Relaxed structures: CuInO2

Shear strain was applied to CuInO2 between [0001] and [11-20]. The strain is the decrease of the right angle between them, in hundredths of a radian. Only the atoms relaxed in the strained cells.

CuInO2 (R-3m), relaxed in r2SCAN+rVV10 (our DFT code):
{"group": "R-3m", "cell": {"a": 3.292, "c": 17.303}, "sites": [["Cu", "3a", 0, 0, 0], ["In", "3b", 0, 0, 0.5], ["O", "6c", 0, 0, 0.1055]]}

CuInO2 (R-3m), relaxed in PBEsol+D3 (SIESTA):
{"group": "R-3m", "cell": {"a": 3.301, "c": 17.416}, "sites": [["Cu", "3a", 0, 0, 0], ["In", "3b", 0, 0, 0.5], ["O", "6c", 0, 0, 0.1051]]}

CuInO2 (R-3m), +1.12% shear strain between [0001] and [11-20], relaxed in HSE06 (our DFT code):
{"group": "P-1", "cell": {"a": 3.31, "b": 3.31, "c": 6.071, "alpha": 89.69, "beta": 74.5, "gamma": 60.0}, "sites": [["Cu", "1a", 0, 0, 0], ["In", "1g", 0, 0.5, 0.5], ["O", "2i", 0.2152, 0.8908, 0.682]]}

CuInO2 (R-3m), +1.12% shear strain between [0001] and [11-20], relaxed in PBEsol (our DFT code):
{"group": "P-1", "cell": {"a": 3.309, "b": 3.309, "c": 6.044, "alpha": 89.69, "beta": 74.43, "gamma": 60.0}, "sites": [["Cu", "1a", 0, 0, 0], ["In", "1g", 0, 0.5, 0.5], ["O", "2i", 0.214, 0.8914, 0.6838]]}

CuInO2 (R-3m), +1.12% shear strain between [0001] and [11-20], relaxed in r2SCAN (our DFT code):
{"group": "P-1", "cell": {"a": 3.307, "b": 3.307, "c": 6.063, "alpha": 89.69, "beta": 74.49, "gamma": 60.0}, "sites": [["Cu", "1a", 0, 0, 0], ["In", "1g", 0, 0.5, 0.5], ["O", "2i", 0.2144, 0.8912, 0.6832]]}

CuInO2 (R-3m), +1.12% shear strain between [0001] and [11-20], relaxed in r2SCAN+rVV10 (our DFT code):
{"group": "P-1", "cell": {"a": 3.292, "b": 3.292, "c": 6.055, "alpha": 89.69, "beta": 74.54, "gamma": 60.0}, "sites": [["Cu", "1a", 0, 0, 0], ["In", "1g", 0, 0.5, 0.5], ["O", "2i", 0.2142, 0.8912, 0.6836]]}

CuInO2 (R-3m), +1.12% shear strain between [0001] and [11-20], relaxed in PBEsol+D3 (SIESTA):
{"group": "P-1", "cell": {"a": 3.301, "b": 3.301, "c": 6.093, "alpha": 89.69, "beta": 74.6, "gamma": 60.0}, "sites": [["Cu", "1a", 0, 0, 0], ["In", "1g", 0, 0.5, 0.5], ["O", "2i", 0.2135, 0.8916, 0.6848]]}

CuInO2 (R-3m), +2.25% shear strain between [0001] and [11-20], relaxed in HSE06 (our DFT code):
{"group": "P-1", "cell": {"a": 3.31, "b": 3.31, "c": 6.053, "alpha": 89.39, "beta": 74.77, "gamma": 60.0}, "sites": [["Cu", "1a", 0, 0, 0], ["In", "1g", 0, 0.5, 0.5], ["O", "2i", 0.2183, 0.8877, 0.6821]]}

CuInO2 (R-3m), +2.25% shear strain between [0001] and [11-20], relaxed in PBEsol (our DFT code):
{"group": "P-1", "cell": {"a": 3.309, "b": 3.309, "c": 6.027, "alpha": 89.39, "beta": 74.71, "gamma": 60.0}, "sites": [["Cu", "1a", 0, 0, 0], ["In", "1g", 0, 0.5, 0.5], ["O", "2i", 0.2172, 0.8882, 0.6839]]}

CuInO2 (R-3m), +2.25% shear strain between [0001] and [11-20], relaxed in r2SCAN (our DFT code):
{"group": "P-1", "cell": {"a": 3.307, "b": 3.307, "c": 6.045, "alpha": 89.39, "beta": 74.76, "gamma": 60.0}, "sites": [["Cu", "1a", 0, 0, 0], ["In", "1g", 0, 0.5, 0.5], ["O", "2i", 0.2176, 0.888, 0.6832]]}

CuInO2 (R-3m), +2.25% shear strain between [0001] and [11-20], relaxed in r2SCAN+rVV10 (our DFT code):
{"group": "P-1", "cell": {"a": 3.292, "b": 3.292, "c": 6.038, "alpha": 89.39, "beta": 74.82, "gamma": 60.0}, "sites": [["Cu", "1a", 0, 0, 0], ["In", "1g", 0, 0.5, 0.5], ["O", "2i", 0.2175, 0.8879, 0.6837]]}

CuInO2 (R-3m), +2.25% shear strain between [0001] and [11-20], relaxed in PBEsol+D3 (SIESTA):
{"group": "P-1", "cell": {"a": 3.301, "b": 3.301, "c": 6.076, "alpha": 89.39, "beta": 74.87, "gamma": 60.0}, "sites": [["Cu", "1a", 0, 0, 0], ["In", "1g", 0, 0.5, 0.5], ["O", "2i", 0.2169, 0.8882, 0.6849]]}

CuInO2 (R-3m), +3.38% shear strain between [0001] and [11-20], relaxed in HSE06 (our DFT code):
{"group": "P-1", "cell": {"a": 3.31, "b": 3.31, "c": 6.036, "alpha": 89.07, "beta": 75.05, "gamma": 60.01}, "sites": [["Cu", "1a", 0, 0, 0], ["In", "1g", 0, 0.5, 0.5], ["O", "2i", 0.2214, 0.8845, 0.6822]]}

CuInO2 (R-3m), +3.38% shear strain between [0001] and [11-20], relaxed in PBEsol (our DFT code):
{"group": "P-1", "cell": {"a": 3.309, "b": 3.309, "c": 6.009, "alpha": 89.08, "beta": 74.98, "gamma": 60.01}, "sites": [["Cu", "1a", 0, 0, 0], ["In", "1g", 0, 0.5, 0.5], ["O", "2i", 0.2203, 0.885, 0.684]]}

CuInO2 (R-3m), +3.38% shear strain between [0001] and [11-20], relaxed in r2SCAN (our DFT code):
{"group": "P-1", "cell": {"a": 3.307, "b": 3.307, "c": 6.028, "alpha": 89.07, "beta": 75.04, "gamma": 60.01}, "sites": [["Cu", "1a", 0, 0, 0], ["In", "1g", 0, 0.5, 0.5], ["O", "2i", 0.2208, 0.8847, 0.6833]]}

CuInO2 (R-3m), +3.38% shear strain between [0001] and [11-20], relaxed in r2SCAN+rVV10 (our DFT code):
{"group": "P-1", "cell": {"a": 3.292, "b": 3.292, "c": 6.02, "alpha": 89.07, "beta": 75.09, "gamma": 60.01}, "sites": [["Cu", "1a", 0, 0, 0], ["In", "1g", 0, 0.5, 0.5], ["O", "2i", 0.2207, 0.8846, 0.6838]]}

CuInO2 (R-3m), +3.38% shear strain between [0001] and [11-20], relaxed in PBEsol+D3 (SIESTA):
{"group": "P-1", "cell": {"a": 3.301, "b": 3.301, "c": 6.058, "alpha": 89.07, "beta": 75.15, "gamma": 60.01}, "sites": [["Cu", "1a", 0, 0, 0], ["In", "1g", 0, 0.5, 0.5], ["O", "2i", 0.2202, 0.8848, 0.685]]}
